Relaxed structures: HgZn2S2Se

In HgZn2S2Se, a fraction x of the Zn atoms was replaced by Mg. Every composition used one cell of 12 atoms with 4 of these sites, and the atoms and the lattice relaxed.

HgZn2S2Se (Cm), relaxed in HSE06 (our DFT code):
{"group": "Cm", "cell": {"a": 6.902, "b": 3.985, "c": 10.244, "beta": 102.95}, "sites": [["Hg", "2a", 0.228, 0, 0.6846], ["S", "2a", 0.0813, 0, 0.244], ["S", "2a", 0.3124, 0, 0.9365], ["Se", "2a", 0.0204, 0.5, 0.5616], ["Zn", "2a", 0.003, 0, 0.0084], ["Zn", "2a", 0.4382, 0, 0.3149]]}

HgZn2S2Se (Cm), relaxed in PBEsol (our DFT code):
{"group": "Cm", "cell": {"a": 6.804, "b": 3.929, "c": 10.173, "beta": 102.89}, "sites": [["Hg", "2a", 0.2709, 0.5, 0.313], ["S", "2a", 0.1875, 0.5, 0.0624], ["S", "2a", 0.4189, 0.5, 0.7565], ["Se", "2a", 0.4802, 0, 0.4409], ["Zn", "2a", 0.0621, 0.5, 0.6861], ["Zn", "2a", 0.4971, 0.5, 0.9911]]}

HgZn2S2Se (Cm), relaxed in r2SCAN (our DFT code):
{"group": "Cm", "cell": {"a": 6.847, "b": 3.954, "c": 10.252, "beta": 102.87}, "sites": [["Hg", "2a", 0.271, 0.5, 0.3131], ["S", "2a", 0.1874, 0.5, 0.0621], ["S", "2a", 0.419, 0.5, 0.7568], ["Se", "2a", 0.4804, 0, 0.4415], ["Zn", "2a", 0.0619, 0.5, 0.6858], ["Zn", "2a", 0.4969, 0.5, 0.9906]]}

HgZn2S2Se (Cm), relaxed in vdW-DF3-opt1 (Quantum ESPRESSO):
{"group": "Cm", "cell": {"a": 6.807, "b": 3.931, "c": 10.251, "beta": 102.8}, "sites": [["Hg", "2a", 0.2708, 0.5, 0.3117], ["S", "2a", 0.187, 0.5, 0.0617], ["S", "2a", 0.4191, 0.5, 0.7572], ["Se", "2a", 0.4811, 0, 0.4427], ["Zn", "2a", 0.0621, 0.5, 0.6864], ["Zn", "2a", 0.4966, 0.5, 0.9904]]}

HgZn2S2Se (Cm), relaxed in LDA (CP2K):
{"group": "Cm", "cell": {"a": 6.738, "b": 3.892, "c": 10.104, "beta": 102.83}, "sites": [["Hg", "2a", 0.2706, 0.5, 0.3125], ["S", "2a", 0.1872, 0.5, 0.0618], ["S", "2a", 0.4192, 0.5, 0.7567], ["Se", "2a", 0.4803, 0, 0.4415], ["Zn", "2a", 0.0624, 0.5, 0.6863], ["Zn", "2a", 0.497, 0.5, 0.9911]]}

Hg2MgZn3S4Se2 (Pm), relaxed in PBEsol (our DFT code):
{"group": "Pm", "cell": {"a": 6.904, "b": 3.977, "c": 10.191, "beta": 103.03}, "sites": [["Hg", "1a", 0.2311, 0, 0.6858], ["Hg", "1b", 0.7245, 0.5, 0.6808], ["Mg", "1a", 0.0012, 0, 0.0052], ["S", "1a", 0.083, 0, 0.2514], ["S", "1a", 0.3242, 0, 0.9373], ["S", "1b", 0.5825, 0.5, 0.245], ["S", "1b", 0.7989, 0.5, 0.9319], ["Se", "1a", 0.5182, 0, 0.5582], ["Se", "1b", 0.0215, 0.5, 0.5638], ["Zn", "1a", 0.4377, 0, 0.3131], ["Zn", "1b", 0.5049, 0.5, 0.0097], ["Zn", "1b", 0.9389, 0.5, 0.3177]]}

Hg2MgZn3S4Se2 (Pm), relaxed in r2SCAN (our DFT code):
{"group": "Pm", "cell": {"a": 6.936, "b": 3.998, "c": 10.275, "beta": 102.98}, "sites": [["Hg", "1a", 0.2313, 0, 0.6859], ["Hg", "1b", 0.7246, 0.5, 0.6811], ["Mg", "1a", 0.001, 0, 0.006], ["S", "1a", 0.0825, 0, 0.2502], ["S", "1a", 0.3227, 0, 0.9376], ["S", "1b", 0.5823, 0.5, 0.2444], ["S", "1b", 0.8006, 0.5, 0.9326], ["Se", "1a", 0.5183, 0, 0.5576], ["Se", "1b", 0.0214, 0.5, 0.563], ["Zn", "1a", 0.4377, 0, 0.3134], ["Zn", "1b", 0.5051, 0.5, 0.0099], ["Zn", "1b", 0.9392, 0.5, 0.3181]]}

HgMgZnS2Se (Pm), relaxed in PBEsol (our DFT code):
{"group": "Pm", "cell": {"a": 7.003, "b": 4.022, "c": 10.214, "beta": 103.21}, "sites": [["Hg", "1a", 0.2271, 0, 0.6878], ["Hg", "1b", 0.7267, 0.5, 0.6791], ["Mg", "1a", 0.4382, 0, 0.3102], ["Mg", "1a", 0.9974, 0, 0.0042], ["S", "1a", 0.0728, 0, 0.2503], ["S", "1a", 0.3233, 0, 0.9405], ["S", "1b", 0.5942, 0.5, 0.2404], ["S", "1b", 0.8, 0.5, 0.9312], ["Se", "1a", 0.5175, 0, 0.5674], ["Se", "1b", 0.0226, 0.5, 0.5652], ["Zn", "1b", 0.5077, 0.5, 0.006], ["Zn", "1b", 0.9392, 0.5, 0.3175]]}

HgMgZnS2Se (Pm), relaxed in r2SCAN (our DFT code):
{"group": "Pm", "cell": {"a": 7.021, "b": 4.04, "c": 10.303, "beta": 103.13}, "sites": [["Hg", "1a", 0.2275, 0, 0.6872], ["Hg", "1b", 0.7274, 0.5, 0.6803], ["Mg", "1a", 0.4386, 0, 0.3115], ["Mg", "1a", 0.9978, 0, 0.0054], ["S", "1a", 0.0736, 0, 0.2493], ["S", "1a", 0.3216, 0, 0.9398], ["S", "1b", 0.5918, 0.5, 0.2403], ["S", "1b", 0.8018, 0.5, 0.9324], ["Se", "1a", 0.5186, 0, 0.5663], ["Se", "1b", 0.0222, 0.5, 0.5637], ["Zn", "1b", 0.5073, 0.5, 0.0066], ["Zn", "1b", 0.9385, 0.5, 0.3173]]}

HgMgZnS2Se (Pm), relaxed in vdW-DF3-opt1 (Quantum ESPRESSO):
{"group": "Pm", "cell": {"a": 6.997, "b": 4.023, "c": 10.281, "beta": 103.1}, "sites": [["Hg", "1a", 0.2275, 0, 0.6889], ["Hg", "1b", 0.7271, 0.5, 0.6807], ["Mg", "1a", 0.4385, 0, 0.3105], ["Mg", "1a", 0.9975, 0, 0.0049], ["S", "1a", 0.0737, 0, 0.2488], ["S", "1a", 0.3222, 0, 0.941], ["S", "1b", 0.5928, 0.5, 0.2403], ["S", "1b", 0.8015, 0.5, 0.9325], ["Se", "1a", 0.517, 0, 0.5653], ["Se", "1b", 0.0222, 0.5, 0.5631], ["Zn", "1b", 0.5074, 0.5, 0.0067], ["Zn", "1b", 0.9394, 0.5, 0.3171]]}

HgMgZnS2Se (Pm), relaxed in LDA (CP2K):
{"group": "Pm", "cell": {"a": 6.966, "b": 3.997, "c": 10.148, "beta": 103.26}, "sites": [["Hg", "1a", 0.2242, 0, 0.6888], ["Hg", "1b", 0.7264, 0.5, 0.6775], ["Mg", "1a", 0.4423, 0, 0.3115], ["Mg", "1a", 0.9949, 0, 0.0037], ["S", "1a", 0.0739, 0, 0.2514], ["S", "1a", 0.3243, 0, 0.9411], ["S", "1b", 0.5986, 0.5, 0.2393], ["S", "1b", 0.796, 0.5, 0.9296], ["Se", "1a", 0.5153, 0, 0.569], ["Se", "1b", 0.0224, 0.5, 0.5649], ["Zn", "1b", 0.5061, 0.5, 0.0055], ["Zn", "1b", 0.9422, 0.5, 0.3177]]}

Hg2Mg3ZnS4Se2 (Pm), relaxed in PBEsol (our DFT code):
{"group": "Pm", "cell": {"a": 7.08, "b": 4.075, "c": 10.238, "beta": 103.3}, "sites": [["Hg", "1a", 0.2233, 0, 0.6815], ["Hg", "1b", 0.7296, 0.5, 0.6779], ["Mg", "1a", 0.4392, 0, 0.3144], ["Mg", "1a", 0.9985, 0, 0.0056], ["Mg", "1b", 0.5042, 0.5, 0.0016], ["S", "1a", 0.0733, 0, 0.2522], ["S", "1a", 0.3094, 0, 0.9351], ["S", "1b", 0.5947, 0.5, 0.2476], ["S", "1b", 0.8123, 0.5, 0.9309], ["Se", "1a", 0.5214, 0, 0.5723], ["Se", "1b", 0.0228, 0.5, 0.5642], ["Zn", "1b", 0.938, 0.5, 0.3167]]}

Hg2Mg3ZnS4Se2 (Pm), relaxed in r2SCAN (our DFT code):
{"group": "Pm", "cell": {"a": 7.092, "b": 4.087, "c": 10.333, "beta": 103.21}, "sites": [["Hg", "1a", 0.2235, 0, 0.6812], ["Hg", "1b", 0.7303, 0.5, 0.6797], ["Mg", "1a", 0.4398, 0, 0.3157], ["Mg", "1a", 0.9994, 0, 0.0062], ["Mg", "1b", 0.5037, 0.5, 0.0027], ["S", "1a", 0.0743, 0, 0.2507], ["S", "1a", 0.3097, 0, 0.9347], ["S", "1b", 0.5922, 0.5, 0.2467], ["S", "1b", 0.8125, 0.5, 0.9323], ["Se", "1a", 0.5221, 0, 0.5711], ["Se", "1b", 0.0219, 0.5, 0.5626], ["Zn", "1b", 0.9374, 0.5, 0.3164]]}

HgMg2S2Se (started in R3m), relaxed in vdW-DF3-opt1 (Quantum ESPRESSO):
{"group": "Cm", "cell": {"a": 7.146, "b": 4.126, "c": 10.325, "beta": 103.34}, "sites": [["Hg", "2a", 0.2274, 0, 0.682], ["Mg", "2a", 0.0006, 0, 0.0019], ["Mg", "2a", 0.4378, 0, 0.3133], ["S", "2a", 0.0819, 0, 0.2458], ["S", "2a", 0.312, 0, 0.9359], ["Se", "2a", 0.0237, 0.5, 0.571]]}
